Hexagonal Ni3Cu3Sn2 from first principles

The starting structure is that of Ni3Sn (P6_3/mmc), with 1/2 of the Ni replaced by Cu in one ordered arrangement.

How was it computed?
The geometry is from PBEsol (VASP, 500 eV cutoff) under symmetry constraints. Values from the machine-learned potential PET-OMat-S follow a separate relaxation.

Computing times, on virtual CPUs of a shared server
Method | k-points | One run
PBEsol (VASP) | 8×8×8 | 93 s on 2 CPUs
r2SCAN (VASP) | 8×8×8 | 8 min on 2 CPUs
PET-OMat-S | n/a | under 1 s on 1 CPU
One run is the wall time to compute the 8-atom cell from scratch, at fixed geometry with those k-points, plus any analysis of its bands, orbitals and charges, which differs between methods.

The density of states is a broadened average over interpolated bands, and can be 20% or more from the value at the Fermi level itself. The properties listed below are for a state with no moment on Ni. The k-mesh alone can make changes of about 3% in the density of states, so its trend here is hardly resolved.

Where are the atoms?
The crystal is hexagonal (P-6m2). Its primitive cell in POSCAR format:
Ni3Cu3Sn2
1.0
5.3452 0 0
-2.6726 4.6291 0
0 0 4.2231
Ni Cu Sn
3 3 2
Direct
0.5043 0.0087 0
0.9913 0.4957 0
0.5043 0.4957 0
0.8217 0.1783 0.5
0.3565 0.1783 0.5
0.8217 0.6435 0.5
0 0 0
0.3333 0.6667 0.5

What does the calculation predict?
Method | Formation energy (eV/atom) | Bulk modulus (GPa) | Density of states within 0.4 eV of E_F (states/eV per atom)
PBEsol | −0.129 | n/a | 0.52
PET-OMat-S | −0.088 | 137 | n/a

What is known of its stability?
At 0 K, local-orbital PBE in the program SIESTA finds no imaginary vibration at the zone centre.